Relaxed structures from a DFT study of Li on Sn's site in SnO2 (P42/mnm)

They can include metastable forms and reference structures, such as a clean host or a free molecule. Learned potentials proposed many of the starting structures, and made any amorphous part.

A periodic cell (LiO48Sn23, charge -3), relaxed in r2SCAN:
72
Lattice="9.5187 0 0 0 9.5187 0 0 0 9.6027" pbc="T T T"
Li 0.004 0.012 0.009
O 3.838 0.914 1.608
Sn 2.338 2.337 1.567
Sn 7.177 2.343 1.598
O 0.917 3.838 1.608
O 5.697 3.823 1.605
O 3.823 5.695 1.605
O 8.603 5.68 1.608
Sn 2.344 7.176 1.599
Sn 7.182 7.181 1.568
O 5.683 8.605 1.608
O 8.569 0.95 1.657
O 0.953 8.57 1.657
Sn 0.001 0 3.134
Sn 4.76 0 3.2
O 1.469 1.47 3.22
O 6.168 1.486 3.219
O 3.301 3.299 3.182
O 8.034 3.35 3.219
Sn 0.001 4.759 3.2
Sn 4.76 4.759 3.186
O 1.486 6.169 3.22
O 6.219 6.219 3.182
O 3.353 8.032 3.22
O 8.052 8.049 3.219
O 3.826 0.914 4.8
O 8.599 0.919 4.8
Sn 2.389 2.387 4.8
Sn 7.152 2.368 4.799
O 0.916 3.826 4.8
O 5.68 3.84 4.799
O 3.84 5.678 4.799
O 8.604 5.692 4.8
Sn 7.132 7.131 4.799
Sn 2.369 7.151 4.8
O 0.922 8.599 4.8
O 5.695 8.605 4.8
Sn 4.76 0 6.399
O 1.469 1.47 6.38
O 6.168 1.487 6.38
O 3.301 3.299 6.418
O 8.034 3.351 6.379
Sn 0.001 4.759 6.399
Sn 4.76 4.759 6.413
O 1.487 6.168 6.38
O 6.219 6.219 6.417
O 3.354 8.031 6.379
O 8.051 8.049 6.38
Sn 0.001 0 6.467
O 8.568 0.951 7.942
O 0.955 8.569 7.94
O 3.838 0.914 7.991
Sn 2.338 2.337 8.033
Sn 7.176 2.343 8.001
O 0.917 3.839 7.992
O 5.697 3.823 7.994
O 3.823 5.694 7.994
O 8.604 5.68 7.991
Sn 2.345 7.175 8.001
Sn 7.182 7.181 8.032
O 5.682 8.604 7.992
Sn 4.76 0 9.601
O 1.469 1.47 9.602
O 6.168 1.488 9.601
O 3.324 3.322 9.601
O 8.033 3.35 9.601
Sn 0.001 4.759 9.601
Sn 4.76 4.759 9.601
O 1.487 6.169 9.601
O 6.195 6.196 9.601
O 3.353 8.031 9.601
O 8.05 8.046 9.601

A periodic cell (LiO48Sn23, charge -1), relaxed in r2SCAN:
72
Lattice="9.5187 0 0 0 9.5187 0 0 0 9.6027" pbc="T T T"
O 3.838 0.923 1.594
O 8.585 0.945 1.622
Sn 2.358 2.359 1.572
Sn 7.167 2.362 1.588
O 0.923 3.84 1.594
O 5.696 3.831 1.595
O 3.832 5.696 1.596
O 8.606 5.691 1.594
Sn 2.364 7.165 1.589
Sn 7.169 7.17 1.572
O 0.948 8.582 1.622
O 5.689 8.606 1.595
Sn 0.006 0.004 3.145
Sn 4.765 0.006 3.193
O 1.465 1.467 3.201
O 6.191 1.478 3.201
O 3.305 3.305 3.179
O 8.05 3.338 3.201
Sn 0.005 4.764 3.193
Sn 4.765 4.763 3.186
O 1.476 6.193 3.202
O 6.223 6.223 3.179
O 3.336 8.053 3.203
O 8.062 8.063 3.201
O 3.834 0.924 4.793
O 8.604 0.925 4.792
Sn 2.391 2.391 4.792
Sn 7.153 2.375 4.791
O 0.924 3.834 4.793
O 5.687 3.84 4.793
O 3.84 5.687 4.792
O 8.605 5.696 4.792
Sn 7.138 7.138 4.793
Sn 2.376 7.153 4.794
O 0.925 8.603 4.793
O 5.696 8.605 4.793
Sn 0.004 0.005 6.44
Sn 4.765 0.004 6.393
O 1.468 1.465 6.383
O 6.195 1.475 6.383
O 3.305 3.305 6.406
O 8.051 3.337 6.382
Sn 0.006 4.764 6.393
Sn 4.763 4.765 6.399
O 1.477 6.193 6.385
O 6.224 6.223 6.406
O 3.339 8.049 6.384
O 8.064 8.061 6.385
O 3.84 0.923 7.99
O 8.585 0.951 7.963
Sn 2.359 2.357 8.013
Sn 7.165 2.365 7.997
O 0.923 3.838 7.991
O 5.695 3.832 7.989
O 3.832 5.695 7.991
O 8.606 5.688 7.991
Sn 2.363 7.166 7.997
Sn 7.17 7.169 8.014
O 0.949 8.588 7.963
O 5.69 8.605 7.992
Li 0.011 0.006 9.598
Sn 4.764 0.005 9.594
O 1.455 1.454 9.593
O 6.187 1.482 9.594
O 3.318 3.318 9.594
O 8.045 3.344 9.594
Sn 0.005 4.764 9.594
Sn 4.764 4.763 9.595
O 1.482 6.187 9.594
O 6.209 6.209 9.594
O 3.344 8.045 9.594
O 8.073 8.072 9.594

A periodic cell (LiO48Sn23, charge -1, atomic moments summing to 1.6 μB), relaxed in r2SCAN:
72
Lattice="9.5187 0 0 0 9.5187 0 0 0 9.6027" pbc="T T T"
Li 0.003 0.01 0.006
O 1.455 1.454 -0.001
O 3.832 0.915 1.602
O 8.58 0.94 1.629
Sn 2.36 2.361 1.578
Sn 7.146 2.374 1.595
O 0.917 3.833 1.602
O 5.687 3.833 1.604
O 3.832 5.688 1.604
O 8.604 5.687 1.601
Sn 2.371 7.148 1.595
Sn 7.159 7.158 1.578
O 0.94 8.58 1.627
O 5.687 8.603 1.602
Sn 4.76 0 3.2
O 1.458 1.457 3.203
O 6.194 1.47 3.206
O 3.3 3.3 3.189
O 8.05 3.326 3.206
Sn 0.001 4.76 3.2
Sn 4.759 4.76 3.195
O 1.468 6.195 3.207
O 6.22 6.22 3.189
O 3.325 8.051 3.206
O 8.062 8.061 3.202
Sn 0.003 9.516 3.172
O 3.828 0.918 4.8
O 8.595 0.924 4.797
Sn 2.385 2.384 4.8
Sn 7.145 2.375 4.8
O 0.919 3.827 4.8
O 5.684 3.836 4.799
O 3.837 5.682 4.8
O 8.601 5.691 4.8
Sn 2.376 7.144 4.799
Sn 7.135 7.134 4.8
O 0.925 8.595 4.801
O 5.693 8.601 4.8
Sn 4.761 0.001 6.4
Sn 9.516 0.003 6.427
O 1.458 1.457 6.397
O 6.195 1.468 6.393
O 3.301 3.298 6.411
O 8.052 3.324 6.393
Sn 0.001 4.759 6.4
Sn 4.761 4.758 6.404
O 1.471 6.192 6.393
O 6.221 6.219 6.41
O 3.328 8.048 6.394
O 8.063 8.061 6.397
O 3.833 0.915 7.998
O 8.58 0.94 7.97
Sn 2.361 2.36 8.022
Sn 7.149 2.371 8.004
O 0.917 3.832 7.998
O 5.689 3.831 7.996
O 3.834 5.685 7.995
O 8.603 5.686 7.998
Sn 2.376 7.143 8.005
Sn 7.16 7.158 8.021
O 0.943 8.578 7.968
O 5.688 8.603 7.999
Sn 4.76 0 9.601
O 6.188 1.475 9.601
O 3.317 3.316 9.601
O 8.045 3.331 9.601
Sn 0.001 4.759 9.601
Sn 4.76 4.759 9.601
O 1.475 6.188 9.601
O 6.203 6.203 9.601
O 3.332 8.044 9.601
O 8.066 8.065 9.601

A periodic cell (LiO48Sn23, charge -2, atomic moments summing to 0.8 μB), relaxed in r2SCAN:
72
Lattice="9.5187 0 0 0 9.5187 0 0 0 9.6027" pbc="T T T"
Li 0.004 0.008 0.005
O 3.833 0.915 1.603
O 8.576 0.943 1.64
Sn 2.35 2.35 1.578
Sn 7.166 2.353 1.595
O 0.917 3.834 1.604
O 5.694 3.826 1.603
O 3.827 5.692 1.604
O 8.604 5.685 1.603
Sn 2.356 7.164 1.595
Sn 7.17 7.169 1.577
O 0.947 8.575 1.64
O 5.687 8.604 1.604
Sn 0.001 -0.001 3.149
Sn 4.76 0 3.199
O 1.464 1.465 3.212
O 6.18 1.479 3.212
O 3.301 3.3 3.187
O 8.042 3.339 3.212
Sn 0 4.759 3.199
Sn 4.761 4.759 3.189
O 1.477 6.181 3.212
O 6.219 6.219 3.186
O 3.34 8.041 3.212
O 8.056 8.054 3.212
O 3.827 0.915 4.8
O 8.598 0.92 4.8
Sn 2.386 2.385 4.8
Sn 7.15 2.37 4.8
O 0.917 3.827 4.8
O 5.682 3.838 4.8
O 3.838 5.68 4.799
O 8.603 5.692 4.8
Sn 2.371 7.149 4.799
Sn 7.134 7.133 4.8
O 0.922 8.598 4.8
O 5.694 8.604 4.8
Sn 4.76 0 6.4
O 1.464 1.464 6.388
O 6.181 1.478 6.387
O 3.301 3.3 6.413
O 8.043 3.338 6.387
Sn 0.001 4.759 6.4
Sn 4.76 4.76 6.41
O 1.479 6.179 6.387
O 6.219 6.219 6.413
O 3.342 8.039 6.387
O 8.056 8.054 6.387
Sn 0 0 6.451
O 3.834 0.915 7.996
O 8.574 0.945 7.96
Sn 2.351 2.349 8.023
Sn 7.164 2.355 8.004
O 0.917 3.834 7.996
O 5.693 3.827 7.996
O 3.827 5.692 7.997
O 8.604 5.685 7.996
Sn 2.355 7.164 8.004
Sn 7.17 7.169 8.022
O 0.946 8.576 7.958
O 5.687 8.604 7.997
Sn 4.76 0 9.601
O 1.457 1.457 9.602
O 6.176 1.481 9.601
O 3.317 3.316 9.601
O 8.039 3.342 9.601
Sn 0.001 4.759 9.601
Sn 4.76 4.759 9.601
O 1.481 6.176 9.601
O 6.203 6.203 9.601
O 3.344 8.037 9.601
O 8.065 8.062 9.601

A periodic cell (LiO96Sn47, charge -3), relaxed in r2SCAN:
144
Lattice="-9.5187 -9.5187 0 9.5187 -9.5187 0 0 -9.5187 9.6027" pbc="T T T"
Li 0.003 -19.028 0.006
O -1.503 -15.668 0
Sn -0.002 -14.288 0
O -3.299 -12.818 0
O 1.441 -12.807 0
O -6.149 -11.022 0
O -1.451 -10.97 0
O 3.289 -10.96 0
Sn -4.769 -9.521 0
Sn 0 -9.519 0
Sn 4.77 -9.517 0
O -3.289 -8.078 0
O 1.451 -8.068 0
O -8.045 -8.043 0
O 6.149 -8.016 0
O -6.189 -6.19 0
O -1.441 -6.231 0
O 3.299 -6.22 0
Sn -4.759 -4.76 0
Sn 4.759 -4.759 0
Sn 0.002 -4.749 0
O 1.503 -3.369 0
O -3.33 -3.33 0
O -1.475 -1.476 0.001
O -0.96 -18.078 1.641
Sn -2.347 -16.69 1.596
Sn 2.341 -16.696 1.562
O -3.83 -15.207 1.605
O 0.927 -15.172 1.609
O -5.688 -13.349 1.605
O -0.915 -13.327 1.6
O 3.825 -13.344 1.603
Sn -7.172 -11.866 1.596
Sn -2.378 -11.897 1.606
Sn 2.376 -11.894 1.603
Sn 7.177 -11.861 1.562
O -8.559 -10.478 1.642
O -3.808 -10.433 1.6
O 0.918 -10.437 1.615
O 5.654 -10.446 1.609
O -5.654 -8.592 1.609
O -0.918 -8.601 1.615
O 3.809 -8.604 1.6
Sn -2.376 -7.143 1.603
Sn 2.379 -7.14 1.606
O -3.825 -5.694 1.603
O 0.915 -5.71 1.599
O -0.927 -3.865 1.609
Sn 0 -19.038 3.086
O -1.466 -20.504 3.207
O 1.465 -17.571 3.206
O -3.36 -17.546 3.215
O -6.217 -15.736 3.213
O -1.492 -15.678 3.214
O 3.303 -15.735 3.171
Sn -4.759 -14.278 3.199
Sn -0.005 -14.273 3.201
Sn 4.759 -14.278 3.188
O -8.027 -12.878 3.214
O -3.301 -12.819 3.213
O 1.449 -12.813 3.207
O 6.215 -12.822 3.171
O -6.159 -11.011 3.214
O -1.457 -10.977 3.212
O 3.295 -10.968 3.207
Sn -4.755 -9.524 3.201
Sn 0 -9.519 3.246
Sn 4.755 -9.514 3.201
O -3.295 -8.07 3.207
O 1.458 -8.061 3.212
O -1.448 -6.225 3.207
Sn 0.005 -4.764 3.201
O -0.921 -22.869 4.797
O -3.831 -19.958 4.797
O 0.922 -19.96 4.774
O -0.923 -18.115 4.774
O 3.831 -18.117 4.797
Sn -7.135 -16.654 4.826
Sn -2.373 -16.665 4.789
Sn 2.383 -16.654 4.777
O -3.837 -15.2 4.812
O 0.921 -15.206 4.797
O 5.682 -15.2 4.79
O -5.682 -13.356 4.812
O -0.921 -13.35 4.806
O 3.837 -13.356 4.79
Sn -7.146 -11.891 4.788
Sn -2.383 -11.902 4.826
Sn 2.373 -11.892 4.814
Sn 7.135 -11.902 4.777
O -3.831 -10.439 4.806
O 0.923 -10.441 4.829
O -0.922 -8.597 4.829
O 3.832 -8.598 4.806
Sn -2.373 -7.146 4.814
O 0.921 -5.687 4.806
Sn -0.005 -23.792 6.402
O 1.449 -22.332 6.396
O -1.458 -20.495 6.391
O 3.294 -20.486 6.396
Sn -4.754 -19.042 6.402
Sn 0 -19.038 6.358
Sn 4.755 -19.033 6.402
O -3.294 -17.589 6.396
O 1.457 -17.58 6.391
O 6.158 -17.545 6.388
O -6.215 -15.734 6.432
O -1.449 -15.743 6.396
O 3.301 -15.737 6.389
O 8.027 -15.677 6.388
Sn -4.759 -14.278 6.415
Sn 0.005 -14.283 6.402
Sn 4.759 -14.278 6.404
O 1.492 -12.879 6.388
O -3.303 -12.821 6.432
O 6.218 -12.82 6.39
O -1.466 -10.985 6.397
O 3.362 -11.011 6.388
O 1.466 -8.052 6.396
Sn 0.001 -9.519 6.517
O 0.927 -24.691 7.994
O 3.825 -22.863 8
O -0.915 -22.846 8.003
Sn -2.378 -21.416 7.997
Sn 2.376 -21.413 7.999
O -3.808 -19.952 8.003
O 0.918 -19.956 7.988
O 5.654 -19.964 7.994
O -5.654 -18.111 7.994
O -0.918 -18.12 7.988
O 3.809 -18.123 8.003
O 8.56 -18.076 7.961
Sn -7.177 -16.696 8.04
Sn -2.376 -16.662 8
Sn 2.378 -16.659 7.997
Sn 7.171 -16.69 8.007
O -3.825 -15.213 8
O 0.915 -15.229 8.003
O 5.688 -15.207 7.998
O -0.927 -13.384 7.994
O 3.831 -13.35 7.998
Sn -2.341 -11.86 8.041
Sn 2.348 -11.866 8.007
O 0.963 -10.477 7.96

A periodic cell (LiO96Sn47, charge -1, atomic moments summing to 1.6 μB), relaxed in r2SCAN:
144
Lattice="-9.5187 -9.5187 0 9.5187 -9.5187 0 0 -9.5187 9.6027" pbc="T T T"
Li 0.002 -19.028 0.005
O 1.453 -17.584 0.02
Sn -0.007 -14.278 0.001
O 1.449 -12.818 0
O 3.299 -10.968 0
Sn -4.759 -9.526 0.002
Sn 0 -9.519 0
O -3.299 -8.07 0
O 1.453 -8.066 0.001
O 6.181 -8.037 0.002
O -6.197 -6.197 0.001
O -1.449 -6.22 0
O 3.302 -6.217 0.002
Sn -4.759 -4.759 0
Sn 4.76 -4.76 0
O 1.481 -3.338 0.002
O -0.939 -18.088 1.626
Sn -2.367 -16.663 1.597
Sn 2.367 -16.671 1.584
O -3.834 -15.203 1.604
O 0.923 -15.188 1.604
O -5.684 -13.354 1.604
O -0.922 -13.341 1.602
O 3.831 -13.347 1.603
Sn -7.143 -11.887 1.596
Sn -2.377 -11.896 1.603
Sn 2.378 -11.896 1.601
Sn 7.163 -11.875 1.569
O -8.57 -10.457 1.625
O -3.822 -10.441 1.602
O 0.923 -10.441 1.606
O 5.679 -10.435 1.598
O -5.669 -8.597 1.604
O -0.923 -8.596 1.606
O 3.823 -8.597 1.602
Sn -2.377 -7.141 1.601
Sn 2.376 -7.143 1.606
O -3.829 -5.688 1.603
O 0.922 -5.696 1.602
O -0.916 -3.84 1.598
Sn 0.003 -19.03 3.146
O -1.453 -20.491 3.194
O -3.326 -17.567 3.206
O 1.461 -17.576 3.203
O -6.217 -15.736 3.208
O -1.473 -15.704 3.21
O 3.306 -15.732 3.189
Sn -4.761 -14.28 3.203
Sn -0.003 -14.272 3.202
Sn 4.763 -14.274 3.195
O -8.048 -12.845 3.205
O -3.305 -12.824 3.204
O 1.452 -12.819 3.202
O 6.222 -12.816 3.179
O -6.186 -10.991 3.209
O -1.456 -10.976 3.208
O 3.303 -10.97 3.201
Sn -4.753 -9.522 3.202
Sn -0.001 -9.52 3.219
Sn 4.756 -9.515 3.2
O -3.3 -8.067 3.202
O 1.455 -8.064 3.211
O -1.451 -6.217 3.202
Sn 0.004 -4.763 3.2
Sn 2.375 -21.412 4.798
O 0.923 -19.958 4.787
O -0.922 -18.114 4.788
O 3.832 -18.114 4.796
Sn -7.139 -16.658 4.816
Sn -2.376 -16.661 4.798
Sn 2.384 -16.653 4.793
O -3.838 -15.205 4.807
O 0.923 -15.206 4.796
O 5.687 -15.2 4.795
O -5.687 -13.356 4.807
O -0.923 -13.351 4.807
O 3.838 -13.351 4.795
O 8.597 -13.35 4.795
Sn -2.384 -11.903 4.809
Sn 2.375 -11.895 4.804
Sn 7.139 -11.898 4.786
O -3.832 -10.442 4.806
O 0.921 -10.442 4.815
O 5.688 -10.44 4.795
O -0.923 -8.598 4.816
O 3.831 -8.597 4.807
Sn -2.376 -7.144 4.804
O 0.922 -5.687 4.807
Sn -0.004 -23.793 6.402
O 1.451 -22.339 6.401
O -1.455 -20.492 6.392
O 3.3 -20.489 6.4
Sn -4.756 -19.042 6.402
Sn 0.001 -19.036 6.384
Sn 4.753 -19.034 6.4
O -3.303 -17.586 6.401
O 1.456 -17.581 6.395
O 6.185 -17.565 6.393
O -6.222 -15.74 6.423
O -1.452 -15.738 6.4
O 3.305 -15.732 6.399
O 8.048 -15.711 6.396
Sn -4.764 -14.282 6.407
Sn 0.003 -14.284 6.401
Sn 4.761 -14.277 6.399
O 1.473 -12.852 6.393
O -3.306 -12.824 6.413
O 6.216 -12.821 6.394
O -1.462 -10.98 6.4
O 3.327 -10.99 6.397
O 1.453 -8.066 6.409
Sn -0.005 -9.525 6.457
O 0.916 -24.716 8.004
O -0.922 -22.86 8.001
O 3.829 -22.868 8
Sn -2.376 -21.414 7.997
Sn 2.377 -21.415 8.002
O -3.823 -19.959 8.001
O 0.923 -19.96 7.996
O 5.669 -19.959 7.999
O -5.679 -18.121 8.004
O -0.923 -18.115 7.996
O 3.822 -18.115 8
O 8.571 -18.097 7.976
Sn -7.163 -16.681 8.034
Sn -2.378 -16.66 8.002
Sn 2.377 -16.66 8
Sn 7.143 -16.67 8.006
O -3.831 -15.209 8
O 0.922 -15.215 8
O 5.684 -15.203 7.999
O -0.922 -13.368 7.999
O 3.834 -13.353 7.999
Sn -2.367 -11.885 8.019
Sn 2.367 -11.894 8.005
O 0.941 -10.467 7.976
O -1.481 -25.219 9.6
O -3.302 -22.339 9.601
O -6.181 -20.519 9.6
O -1.453 -20.491 9.602
Sn 4.759 -19.03 9.601
Sn 0.007 -14.279 9.601
O -3.321 -12.84 9.601
O -1.453 -10.971 9.583

A periodic cell (LiO96Sn47, charge -2, atomic moments summing to 0.8 μB), relaxed in r2SCAN:
144
Lattice="-9.5187 -9.5187 0 9.5187 -9.5187 0 0 -9.5187 9.6027" pbc="T T T"
Li 0.003 -19.031 0.005
O -1.492 -15.682 0
Sn -0.004 -14.282 0
O -3.3 -12.819 0
O 1.445 -12.812 0
O -6.163 -11.011 0
O -1.452 -10.971 0
O 3.293 -10.964 0
Sn -4.763 -9.523 0
Sn 0 -9.519 0
Sn 4.763 -9.515 0
O -8.059 -8.059 0
O -3.293 -8.073 0
O 1.452 -8.066 0
O 6.163 -8.026 0
O -6.197 -6.197 0
O -1.445 -6.226 0
O 3.3 -6.219 0
Sn -4.759 -4.759 0
Sn 0.004 -4.756 0
Sn 4.759 -4.76 0
O 1.492 -3.355 0
O -3.321 -3.321 0
O -1.458 -1.458 0
O -0.952 -18.087 1.626
Sn -2.357 -16.68 1.596
Sn 2.353 -16.685 1.573
O -3.832 -15.206 1.604
O 0.925 -15.183 1.603
O -5.687 -13.351 1.604
O -0.917 -13.334 1.601
O 3.828 -13.347 1.601
Sn -7.162 -11.876 1.596
Sn -2.378 -11.897 1.605
Sn 2.377 -11.896 1.602
Sn 7.166 -11.871 1.573
O -8.568 -10.47 1.627
O -3.815 -10.436 1.601
O 0.92 -10.439 1.612
O 5.665 -10.443 1.603
O -5.665 -8.594 1.604
O -0.92 -8.599 1.612
O 3.815 -8.602 1.601
Sn -2.377 -7.142 1.603
Sn 2.378 -7.14 1.605
O -3.828 -5.691 1.601
O 0.917 -5.704 1.601
O -0.925 -3.854 1.603
Sn 0 -19.037 3.111
O -1.462 -20.5 3.202
O -3.344 -17.558 3.209
O 1.462 -17.575 3.201
O -6.217 -15.736 3.211
O -1.48 -15.693 3.209
O 3.303 -15.735 3.178
Sn -4.759 -14.278 3.2
Sn -0.003 -14.275 3.201
Sn 4.759 -14.278 3.191
O -8.039 -12.863 3.21
O -3.302 -12.82 3.211
O 1.451 -12.816 3.205
O 6.216 -12.822 3.178
O -6.174 -11 3.209
O -1.457 -10.976 3.211
O 3.298 -10.97 3.205
Sn -4.756 -9.522 3.201
Sn 0 -9.519 3.236
Sn 4.756 -9.516 3.201
O -3.298 -8.068 3.205
O 1.457 -8.062 3.211
O -1.451 -6.221 3.205
Sn 0.003 -4.763 3.201
O 0.922 -19.959 4.777
O -0.923 -18.115 4.778
O 3.831 -18.116 4.798
Sn -7.137 -16.655 4.82
Sn -2.374 -16.664 4.791
Sn 2.382 -16.656 4.782
O -3.836 -15.202 4.809
O 0.922 -15.205 4.798
O 5.683 -15.201 4.793
O -5.683 -13.355 4.81
O -0.922 -13.351 4.805
O 3.836 -13.355 4.793
O 8.596 -13.351 4.798
Sn -7.145 -11.892 4.791
Sn -2.382 -11.9 4.82
Sn 2.374 -11.892 4.812
Sn 7.137 -11.901 4.782
O -3.832 -10.44 4.805
O 0.922 -10.441 4.825
O 5.686 -10.441 4.797
O -0.922 -8.597 4.825
O 3.832 -8.596 4.805
Sn -2.373 -7.145 4.812
O 0.922 -5.687 4.805
Sn -0.003 -23.793 6.402
O 1.451 -22.335 6.397
O -1.457 -20.494 6.392
O 3.298 -20.488 6.397
Sn -4.756 -19.04 6.402
Sn 0 -19.038 6.366
Sn 4.756 -19.035 6.402
O -3.298 -17.587 6.397
O 1.457 -17.58 6.392
O 6.174 -17.556 6.393
O -6.216 -15.735 6.425
O -1.451 -15.74 6.397
O 3.302 -15.736 6.392
O 8.039 -15.693 6.393
Sn -4.759 -14.278 6.411
Sn 0.003 -14.282 6.402
Sn 4.759 -14.278 6.403
O 1.48 -12.863 6.393
O -3.303 -12.821 6.425
O 6.217 -12.82 6.392
O -1.461 -10.981 6.402
O 3.344 -10.998 6.393
O 1.462 -8.057 6.401
Sn 0 -9.519 6.492
O 0.925 -24.702 7.999
O -0.917 -22.853 8.001
O 3.828 -22.866 8.002
Sn -2.379 -21.416 7.997
Sn 2.377 -21.414 8
O -3.815 -19.954 8.001
O 0.92 -19.957 7.99
O 5.665 -19.962 7.999
O -5.665 -18.113 8
O -0.92 -18.118 7.991
O 3.815 -18.121 8.001
O 8.568 -18.086 7.976
Sn -7.166 -16.685 8.03
Sn -2.377 -16.661 8
Sn 2.378 -16.659 7.997
Sn 7.161 -16.68 8.007
O -3.828 -15.21 8.001
O 0.917 -15.222 8.001
O 5.687 -15.205 7.999
O -0.925 -13.373 7.999
O 3.832 -13.351 7.999
Sn -2.353 -11.871 8.03
Sn 2.358 -11.877 8.007
O 0.952 -10.469 7.976

A periodic cell (LiO48Sn23, charge -1, net moment 2 μB), relaxed in HSE06:
72
Lattice="9.5187 0 0 0 9.5187 0 0 0 9.6027" pbc="T T T"
Li 0.003 0.007 0.001
O 6.208 1.471 0.013
O 8.048 3.312 0.013
O 3.853 0.915 1.608
O 8.569 0.952 1.643
Sn 2.366 2.35 1.561
Sn 7.069 2.45 1.59
O 0.924 3.844 1.601
O 5.649 3.871 1.623
O 3.808 5.712 1.598
O 8.605 5.667 1.608
Sn 2.34 7.179 1.611
Sn 7.17 7.154 1.561
O 5.676 8.595 1.601
O 0.945 8.576 1.66
O 1.44 1.473 3.198
O 6.21 1.462 3.179
O 3.287 3.303 3.188
O 8.058 3.309 3.179
Sn 0.014 4.757 3.199
Sn 4.716 4.803 3.201
O 1.474 6.198 3.235
O 6.217 6.232 3.188
O 3.321 8.045 3.236
O 8.046 8.08 3.198
Sn 0.089 9.43 3.204
Sn 4.762 9.505 3.199
O 8.597 0.923 4.732
O 3.832 0.915 4.791
Sn 2.383 2.382 4.8
Sn 7.143 2.376 4.777
O 0.917 3.832 4.808
O 5.681 3.839 4.766
O 3.84 5.68 4.833
O 8.604 5.687 4.791
Sn 2.377 7.142 4.823
Sn 7.137 7.136 4.8
O 5.688 8.603 4.808
O 0.923 8.596 4.869
Sn 4.759 0.013 6.4
Sn 9.43 0.09 6.397
O 1.474 1.438 6.402
O 6.199 1.474 6.364
O 3.304 3.286 6.412
O 8.046 3.321 6.364
Sn 4.804 4.716 6.399
Sn 9.506 4.761 6.4
O 1.463 6.209 6.42
O 6.234 6.216 6.412
O 8.081 8.045 6.401
O 3.31 8.057 6.42
O 8.576 0.944 7.939
O 3.845 0.923 7.998
Sn 7.181 2.339 7.989
Sn 2.35 2.364 8.038
O 5.713 3.807 8.001
O 0.915 3.852 7.991
O 3.872 5.647 7.977
O 8.597 5.675 7.998
Sn 2.452 7.067 8.009
Sn 7.155 7.17 8.039
O 0.953 8.567 7.957
O 5.668 8.604 7.991
Sn 4.76 0 9.601
O 1.484 1.483 9.601
O 3.333 3.332 9.601
Sn 0.001 4.759 9.601
Sn 4.761 4.759 9.601
O 1.472 6.207 9.586
O 6.188 6.187 9.601
O 3.313 8.047 9.586
O 8.038 8.037 9.602

A periodic cell (LiO48Sn23, charge -2, net moment 1 μB), relaxed in HSE06:
72
Lattice="9.5187 0 0 0 9.5187 0 0 0 9.6027" pbc="T T T"
Li 0.004 0.008 0.005
O 3.839 0.913 1.603
Sn 7.171 2.349 1.602
Sn 2.351 2.35 1.575
O 0.915 3.839 1.604
O 5.692 3.829 1.605
O 3.83 5.69 1.605
O 8.606 5.681 1.602
Sn 2.351 7.169 1.602
Sn 7.168 7.168 1.577
O 5.682 8.606 1.603
O 8.574 0.944 1.65
O 0.947 8.573 1.65
Sn 0.001 0 3.145
Sn 4.76 0 3.201
O 1.47 1.47 3.211
O 6.182 1.479 3.215
O 3.299 3.298 3.186
O 8.041 3.337 3.215
Sn 0.001 4.76 3.201
Sn 4.76 4.758 3.193
O 1.478 6.183 3.215
O 6.22 6.22 3.187
O 3.338 8.04 3.215
O 8.05 8.049 3.211
O 3.831 0.915 4.8
O 8.603 0.915 4.8
Sn 2.385 2.384 4.8
Sn 7.154 2.366 4.799
O 0.917 3.831 4.8
O 5.681 3.839 4.8
O 3.839 5.679 4.799
O 8.604 5.688 4.8
Sn 7.135 7.134 4.8
Sn 2.367 7.153 4.8
O 0.917 8.603 4.8
O 5.69 8.603 4.8
Sn 4.761 0 6.398
O 1.47 1.47 6.389
O 6.183 1.478 6.385
O 3.299 3.298 6.413
O 8.042 3.336 6.385
Sn 0.001 4.759 6.398
Sn 4.759 4.759 6.406
O 1.479 6.182 6.385
O 6.22 6.22 6.412
O 3.339 8.04 6.385
O 8.05 8.048 6.389
Sn 0.001 0 6.453
O 8.573 0.945 7.949
O 0.947 8.574 7.948
O 3.84 0.913 7.995
Sn 2.352 2.35 8.025
Sn 7.169 2.35 7.998
O 0.915 3.838 7.996
O 5.691 3.829 7.995
O 3.83 5.69 7.995
O 8.606 5.68 7.996
Sn 2.351 7.169 7.998
Sn 7.168 7.167 8.022
O 5.683 8.605 7.997
Sn 4.759 0.001 9.601
O 1.467 1.467 9.601
O 6.183 1.483 9.601
O 3.318 3.317 9.601
O 8.037 3.336 9.601
Sn 0.002 4.758 9.601
Sn 4.761 4.759 9.601
O 1.484 6.183 9.601
O 6.203 6.203 9.601
O 3.338 8.035 9.601
O 8.055 8.053 9.601
